Relaxed structures: KNaEuNbO5

In KNaEuNbO5, one Nb atom in 4 was replaced by Ru, Sn or W. All runs used one cell of 36 atoms, in which the atoms and the lattice relaxed.

KNaEuNbO5 (P4/nmm), spin-polarized, relaxed in PBEsol:
{"group": "P4/nmm", "origin": 2, "cell": {"a": 5.649, "c": 8.22}, "sites": [["Eu", "2b", 0.25, 0.75, 0.5], ["K", "2a", 0.25, 0.75, 0], ["Na", "2c", 0.25, 0.25, 0.2423], ["Nb", "2c", 0.25, 0.25, 0.7398], ["O", "2c", 0.25, 0.25, 0.9642], ["O", "8j", 0.018, 0.018, 0.6676]]}

KNaEuNbO5 (P4/nmm), spin-polarized, relaxed in r2SCAN:
{"group": "P4/nmm", "origin": 2, "cell": {"a": 5.677, "c": 8.217}, "sites": [["Eu", "2b", 0.25, 0.75, 0.5], ["K", "2a", 0.25, 0.75, 0], ["Na", "2c", 0.25, 0.25, 0.7577], ["Nb", "2c", 0.25, 0.25, 0.259], ["O", "2c", 0.25, 0.25, 0.0348], ["O", "8j", 0.0184, 0.0184, 0.3309]]}

KNaEuNbO5 (P4/nmm), spin-polarized, relaxed in HSE06:
{"group": "P4/nmm", "origin": 2, "cell": {"a": 5.666, "c": 8.258}, "sites": [["Eu", "2b", 0.25, 0.75, 0.5], ["K", "2a", 0.25, 0.75, 0], ["Na", "2c", 0.25, 0.25, 0.7591], ["Nb", "2c", 0.25, 0.25, 0.2612], ["O", "2c", 0.25, 0.25, 0.0391], ["O", "8j", 0.0194, 0.0194, 0.3328]]}

KNaEuNbO5 (P4/nmm), spin-polarized, relaxed in PBE0:
{"group": "P4/nmm", "origin": 2, "cell": {"a": 5.666, "c": 8.254}, "sites": [["Eu", "2b", 0.25, 0.75, 0.5], ["K", "2a", 0.25, 0.75, 0], ["Na", "2c", 0.25, 0.25, 0.7591], ["Nb", "2c", 0.25, 0.25, 0.2611], ["O", "2c", 0.25, 0.25, 0.039], ["O", "8j", 0.0194, 0.0194, 0.3328]]}

Ru substituting for Nb in KNaEuNbO5 (P4/nmm), 1 in 4, spin-polarized, relaxed in PBEsol:
{"group": "I4mm", "cell": {"a": 8.033, "c": 16.275}, "sites": [["Eu", "8c", 0.2484, 0.2484, 0.4981], ["K", "8c", 0.2465, 0.2465, 0.7456], ["Na", "2a", 0, 0, 0.3752], ["Na", "2a", 0, 0, 0.8743], ["Na", "4b", 0, 0.5, 0.1268], ["Nb", "2a", 0, 0, 0.62], ["Nb", "4b", 0, 0.5, 0.3788], ["O", "2a", 0, 0, 0.234], ["O", "2a", 0, 0, 0.7333], ["O", "4b", 0, 0.5, 0.2652], ["O", "8d", 0, 0.2201, 0.0887], ["O", "8d", 0, 0.2324, 0.5853], ["O", "8d", 0, 0.268, 0.4131], ["O", "8d", 0, 0.2707, 0.9177], ["Ru", "2a", 0, 0, 0.1278]]}

Ru substituting for Nb in KNaEuNbO5 (P4/nmm), 1 in 4, spin-polarized, relaxed in r2SCAN:
{"group": "I4mm", "cell": {"a": 8.076, "c": 16.28}, "sites": [["Eu", "8c", 0.2485, 0.2485, 0.498], ["K", "8c", 0.2467, 0.2467, 0.7458], ["Na", "2a", 0, 0, 0.3754], ["Na", "2a", 0, 0, 0.8742], ["Na", "4b", 0, 0.5, 0.1268], ["Nb", "2a", 0, 0, 0.6206], ["Nb", "4b", 0, 0.5, 0.3779], ["O", "2a", 0, 0, 0.2349], ["O", "2a", 0, 0, 0.7337], ["O", "4b", 0, 0.5, 0.2646], ["O", "8d", 0, 0.2194, 0.09], ["O", "8d", 0, 0.232, 0.586], ["O", "8d", 0, 0.2684, 0.4119], ["O", "8d", 0, 0.271, 0.9167], ["Ru", "2a", 0, 0, 0.1293]]}

Sn substituting for Nb in KNaEuNbO5 (P4/nmm), 1 in 4, spin-polarized, relaxed in PBEsol:
{"group": "I4mm", "cell": {"a": 7.97, "c": 16.606}, "sites": [["Eu", "8c", 0.2489, 0.2489, 0.0005], ["K", "8c", 0.2447, 0.2447, 0.2475], ["Na", "2a", 0, 0, 0.3709], ["Na", "2a", 0, 0, 0.8684], ["Na", "4b", 0, 0.5, 0.1312], ["Nb", "2a", 0, 0, 0.6197], ["Nb", "4b", 0, 0.5, 0.3811], ["O", "2a", 0, 0, 0.2374], ["O", "2a", 0, 0, 0.7306], ["O", "4b", 0, 0.5, 0.2702], ["O", "8d", 0, 0.2317, 0.5831], ["O", "8d", 0, 0.2419, 0.0811], ["O", "8d", 0, 0.2671, 0.9164], ["O", "8d", 0, 0.2685, 0.4185], ["Sn", "2a", 0, 0, 0.1197]]}

Sn substituting for Nb in KNaEuNbO5 (P4/nmm), 1 in 4, spin-polarized, relaxed in r2SCAN:
{"group": "I4mm", "cell": {"a": 8.006, "c": 16.595}, "sites": [["Eu", "8c", 0.2487, 0.2487, 0.0006], ["K", "8c", 0.2446, 0.2446, 0.2475], ["Na", "2a", 0, 0, 0.3709], ["Na", "2a", 0, 0, 0.8686], ["Na", "4b", 0, 0.5, 0.131], ["Nb", "2a", 0, 0, 0.6205], ["Nb", "4b", 0, 0.5, 0.3803], ["O", "2a", 0, 0, 0.2376], ["O", "2a", 0, 0, 0.7313], ["O", "4b", 0, 0.5, 0.2695], ["O", "8d", 0, 0.2315, 0.584], ["O", "8d", 0, 0.2407, 0.082], ["O", "8d", 0, 0.2673, 0.9155], ["O", "8d", 0, 0.2689, 0.4178], ["Sn", "2a", 0, 0, 0.1203]]}

W substituting for Nb in KNaEuNbO5 (P4/nmm), 1 in 4, spin-polarized, relaxed in PBEsol:
{"group": "I4mm", "cell": {"a": 8.038, "c": 16.333}, "sites": [["Eu", "8c", 0.2463, 0.2463, 0.4978], ["K", "8c", 0.2471, 0.2471, 0.7502], ["Na", "2a", 0, 0, 0.3708], ["Na", "2a", 0, 0, 0.8741], ["Na", "4b", 0, 0.5, 0.1273], ["Nb", "2a", 0, 0, 0.6203], ["Nb", "4b", 0, 0.5, 0.3791], ["O", "2a", 0, 0, 0.2307], ["O", "2a", 0, 0, 0.7334], ["O", "4b", 0, 0.5, 0.2661], ["O", "8d", 0, 0.2245, 0.0887], ["O", "8d", 0, 0.2315, 0.5845], ["O", "8d", 0, 0.2673, 0.4128], ["O", "8d", 0, 0.2706, 0.9172], ["W", "2a", 0, 0, 0.1209]]}

W substituting for Nb in KNaEuNbO5 (P4/nmm), 1 in 4, spin-polarized, relaxed in r2SCAN:
{"group": "I4mm", "cell": {"a": 8.081, "c": 16.334}, "sites": [["Eu", "8c", 0.2464, 0.2464, 0.4977], ["K", "8c", 0.2474, 0.2474, 0.75], ["Na", "2a", 0, 0, 0.3708], ["Na", "2a", 0, 0, 0.874], ["Na", "4b", 0, 0.5, 0.1273], ["Nb", "2a", 0, 0, 0.621], ["Nb", "4b", 0, 0.5, 0.3784], ["O", "2a", 0, 0, 0.2313], ["O", "2a", 0, 0, 0.7338], ["O", "4b", 0, 0.5, 0.2656], ["O", "8d", 0, 0.2235, 0.0898], ["O", "8d", 0, 0.2312, 0.5854], ["O", "8d", 0, 0.2677, 0.4118], ["O", "8d", 0, 0.271, 0.9164], ["W", "2a", 0, 0, 0.1217]]}

W substituting for Nb in KNaEuNbO5 (P4/nmm), 1 in 4, spin-polarized, relaxed in PBE0:
{"group": "I4mm", "cell": {"a": 8.083, "c": 16.417}, "sites": [["Eu", "8c", 0.246, 0.246, 0.4974], ["K", "8c", 0.247, 0.247, 0.7501], ["Na", "2a", 0, 0, 0.3702], ["Na", "2a", 0, 0, 0.8736], ["Na", "4b", 0, 0.5, 0.1282], ["Nb", "2a", 0, 0, 0.6203], ["Nb", "4b", 0, 0.5, 0.3791], ["O", "2a", 0, 0, 0.2296], ["O", "2a", 0, 0, 0.732], ["O", "4b", 0, 0.5, 0.2675], ["O", "8d", 0, 0.2223, 0.0892], ["O", "8d", 0, 0.2298, 0.585], ["O", "8d", 0, 0.2689, 0.4122], ["O", "8d", 0, 0.2725, 0.917], ["W", "2a", 0, 0, 0.121]]}
